Relaxed structures: Ir5Rh3

In Ir5Rh3, one Rh atom in 12 (next to 10 Ir and 2 Rh) was replaced by Ag or Pt. All runs used one cell of 32 atoms, in which the atoms and the lattice relaxed.

Ag substituting for Rh (next to 10 Ir and 2 Rh) in Ir5Rh3 (Cmmm), 1 in 12, relaxed in r2SCAN:
{"group": "Imm2", "cell": {"a": 7.68, "b": 15.332, "c": 7.666}, "sites": [["Ag", "2b", 0, 0.5, 0.7524], ["Ir", "4c", 0.2435, 0, 0.505], ["Ir", "4c", 0.2469, 0, 0.9961], ["Ir", "4d", 0, 0.1256, 0.4994], ["Ir", "4d", 0, 0.3733, 0.4963], ["Ir", "8e", 0.2463, 0.1266, 0.2496], ["Ir", "8e", 0.2491, 0.25, 0.4998], ["Ir", "8e", 0.2491, 0.3745, 0.25], ["Rh", "2a", 0, 0, 0.2506], ["Rh", "2a", 0, 0, 0.75], ["Rh", "2b", 0, 0.5, 0.2507], ["Rh", "4d", 0, 0.1256, 0.0001], ["Rh", "4d", 0, 0.2499, 0.2508], ["Rh", "4d", 0, 0.2506, 0.7491], ["Rh", "4d", 0, 0.3735, 0.0026]]}

Ag substituting for Rh (next to 10 Ir and 2 Rh) in Ir5Rh3 (Cmmm), 1 in 12, relaxed in PBEsol:
{"group": "Imm2", "cell": {"a": 7.645, "b": 15.264, "c": 7.633}, "sites": [["Ag", "2b", 0, 0.5, 0.2479], ["Ir", "4c", 0.2441, 0, 0.4954], ["Ir", "4c", 0.2469, 0, 0.0037], ["Ir", "4d", 0, 0.1256, 0.5004], ["Ir", "4d", 0, 0.3734, 0.5036], ["Ir", "8e", 0.2465, 0.1264, 0.7504], ["Ir", "8e", 0.2493, 0.25, 0.5001], ["Ir", "8e", 0.2493, 0.3744, 0.75], ["Rh", "2a", 0, 0, 0.25], ["Rh", "2a", 0, 0, 0.7495], ["Rh", "2b", 0, 0.5, 0.7494], ["Rh", "4d", 0, 0.1256, 0], ["Rh", "4d", 0, 0.2499, 0.7493], ["Rh", "4d", 0, 0.2506, 0.2508], ["Rh", "4d", 0, 0.3736, 0.9974]]}

Pt substituting for Rh (next to 10 Ir and 2 Rh) in Ir5Rh3 (Cmmm), 1 in 12, relaxed in r2SCAN:
{"group": "Imm2", "cell": {"a": 7.67, "b": 15.318, "c": 7.658}, "sites": [["Ir", "4c", 0.2471, 0, 0.4982], ["Ir", "4c", 0.2493, 0, 0.0017], ["Ir", "4d", 0, 0.1252, 0.4999], ["Ir", "4d", 0, 0.3742, 0.5019], ["Ir", "8e", 0.2485, 0.1257, 0.7501], ["Ir", "8e", 0.2489, 0.25, 0.5], ["Ir", "8e", 0.2499, 0.1251, 0.25], ["Pt", "2b", 0, 0.5, 0.2497], ["Rh", "2a", 0, 0, 0.2507], ["Rh", "2a", 0, 0, 0.7494], ["Rh", "2b", 0, 0.5, 0.7493], ["Rh", "4d", 0, 0.1253, 0.0001], ["Rh", "4d", 0, 0.25, 0.7491], ["Rh", "4d", 0, 0.2501, 0.2508], ["Rh", "4d", 0, 0.3743, 0.9986]]}

Pt substituting for Rh (next to 10 Ir and 2 Rh) in Ir5Rh3 (Cmmm), 1 in 12, relaxed in PBEsol:
{"group": "Imm2", "cell": {"a": 7.637, "b": 15.253, "c": 7.626}, "sites": [["Ir", "4c", 0.2474, 0, 0.4982], ["Ir", "4c", 0.2492, 0, 0.0016], ["Ir", "4d", 0, 0.1252, 0.4999], ["Ir", "4d", 0, 0.3742, 0.5018], ["Ir", "8e", 0.2485, 0.1257, 0.7501], ["Ir", "8e", 0.2492, 0.25, 0.5], ["Ir", "8e", 0.2499, 0.1251, 0.25], ["Pt", "2b", 0, 0.5, 0.2497], ["Rh", "2a", 0, 0, 0.2506], ["Rh", "2a", 0, 0, 0.7495], ["Rh", "2b", 0, 0.5, 0.7494], ["Rh", "4d", 0, 0.1252, 0.0001], ["Rh", "4d", 0, 0.25, 0.7492], ["Rh", "4d", 0, 0.2501, 0.2507], ["Rh", "4d", 0, 0.3743, 0.9986]]}
